Relaxed structures: Mn2Rh9Cu

One point defect at a time was put into Mn2Rh9Cu: Cu-on-Mn antisite; Rh vacancy (site 3 of 4). The perfect cell has 48 atoms. Its lattice was held, and the atoms relaxed.

Mn2Rh9Cu (P4/mmm), spin-polarized, relaxed in r2SCAN:
{"group": "P4/mmm", "cell": {"a": 3.785, "c": 11.387}, "sites": [["Cu", "1a", 0, 0, 0], ["Mn", "2g", 0, 0, 0.3322], ["Rh", "1c", 0.5, 0.5, 0], ["Rh", "2e", 0, 0.5, 0.5], ["Rh", "2h", 0.5, 0.5, 0.3325], ["Rh", "4i", 0, 0.5, 0.1645]]}

Mn2Rh9Cu (P4/mmm), spin-polarized, relaxed in PBEsol:
{"group": "P4/mmm", "cell": {"a": 3.738, "c": 11.209}, "sites": [["Cu", "1a", 0, 0, 0], ["Mn", "2g", 0, 0, 0.3314], ["Rh", "1c", 0.5, 0.5, 0], ["Rh", "2e", 0, 0.5, 0.5], ["Rh", "2h", 0.5, 0.5, 0.3344], ["Rh", "4i", 0, 0.5, 0.1696]]}

A neutral Cu-on-Mn antisite in Mn2Rh9Cu (P4/mmm), 48-atom cell, spin-polarized, relaxed in r2SCAN:
{"group": "I4mm", "cell": {"a": 7.569, "c": 22.775}, "sites": [["Cu", "2a", 0, 0, 0.1653], ["Cu", "2a", 0, 0, 0.5001], ["Cu", "2a", 0, 0, 0], ["Cu", "4b", 0, 0.5, 0.0006], ["Mn", "2a", 0, 0, 0.3344], ["Mn", "2a", 0, 0, 0.666], ["Mn", "2a", 0, 0, 0.834], ["Mn", "4b", 0, 0.5, 0.1659], ["Mn", "4b", 0, 0.5, 0.3334], ["Rh", "8c", 0.2489, 0.2489, 0.1663], ["Rh", "8c", 0.2498, 0.2498, 0], ["Rh", "8c", 0.2498, 0.2498, 0.3337], ["Rh", "8d", 0, 0.2485, 0.2494], ["Rh", "8d", 0, 0.2494, 0.0826], ["Rh", "8d", 0, 0.2497, 0.5826], ["Rh", "8d", 0, 0.2502, 0.7498], ["Rh", "8d", 0, 0.2504, 0.4179], ["Rh", "8d", 0, 0.2507, 0.9177]]}

A neutral Cu-on-Mn antisite in Mn2Rh9Cu (P4/mmm), 48-atom cell, spin-polarized, relaxed in PBEsol:
{"group": "I4mm", "cell": {"a": 7.476, "c": 22.418}, "sites": [["Cu", "2a", 0, 0, 0.0003], ["Cu", "2a", 0, 0, 0.1668], ["Cu", "2a", 0, 0, 0.4995], ["Cu", "4b", 0, 0.5, 0.0001], ["Mn", "2a", 0, 0, 0.334], ["Mn", "2a", 0, 0, 0.6653], ["Mn", "2a", 0, 0, 0.8344], ["Mn", "4b", 0, 0.5, 0.1658], ["Mn", "4b", 0, 0.5, 0.3337], ["Rh", "8c", 0.2476, 0.2476, 0.6672], ["Rh", "8c", 0.2498, 0.2498, 0.8329], ["Rh", "8c", 0.25, 0.25, 0], ["Rh", "8d", 0, 0.249, 0.5844], ["Rh", "8d", 0, 0.2492, 0.7502], ["Rh", "8d", 0, 0.2499, 0.9154], ["Rh", "8d", 0, 0.2502, 0.4152], ["Rh", "8d", 0, 0.2513, 0.0844], ["Rh", "8d", 0, 0.2522, 0.2505]]}

A neutral Rh vacancy (site 3 of 4) in Mn2Rh9Cu (P4/mmm), 48-atom cell, spin-polarized, relaxed in r2SCAN:
{"group": "I4mm", "cell": {"a": 7.569, "c": 22.775}, "sites": [["Cu", "8c", 0.2492, 0.2492, 0.7503], ["Mn", "8c", 0.244, 0.244, 0.4159], ["Mn", "8c", 0.249, 0.249, 0.084], ["Rh", "2a", 0, 0, 0.0837], ["Rh", "2a", 0, 0, 0.2501], ["Rh", "2a", 0, 0, 0.5836], ["Rh", "2a", 0, 0, 0.7495], ["Rh", "2a", 0, 0, 0.9164], ["Rh", "4b", 0, 0.5, 0.0822], ["Rh", "4b", 0, 0.5, 0.2512], ["Rh", "4b", 0, 0.5, 0.4162], ["Rh", "8d", 0, 0.2459, 0.4995], ["Rh", "8d", 0, 0.2464, 0.3327], ["Rh", "8d", 0, 0.249, 0.8331], ["Rh", "8d", 0, 0.2493, 0.9992], ["Rh", "8d", 0, 0.251, 0.1683], ["Rh", "8d", 0, 0.2514, 0.6671]]}

A neutral Rh vacancy (site 3 of 4) in Mn2Rh9Cu (P4/mmm), 48-atom cell, spin-polarized, relaxed in PBEsol:
{"group": "I4mm", "cell": {"a": 7.476, "c": 22.418}, "sites": [["Cu", "8c", 0.2499, 0.2499, 0.2505], ["Mn", "8c", 0.2486, 0.2486, 0.4159], ["Mn", "8c", 0.2496, 0.2496, 0.0841], ["Rh", "2a", 0, 0, 0.0833], ["Rh", "2a", 0, 0, 0.2506], ["Rh", "2a", 0, 0, 0.5815], ["Rh", "2a", 0, 0, 0.7493], ["Rh", "2a", 0, 0, 0.917], ["Rh", "4b", 0, 0.5, 0.0812], ["Rh", "4b", 0, 0.5, 0.2517], ["Rh", "4b", 0, 0.5, 0.4169], ["Rh", "8d", 0, 0.2436, 0.3371], ["Rh", "8d", 0, 0.2459, 0.4976], ["Rh", "8d", 0, 0.2495, 0.9998], ["Rh", "8d", 0, 0.2497, 0.8348], ["Rh", "8d", 0, 0.2509, 0.6645], ["Rh", "8d", 0, 0.2516, 0.166]]}
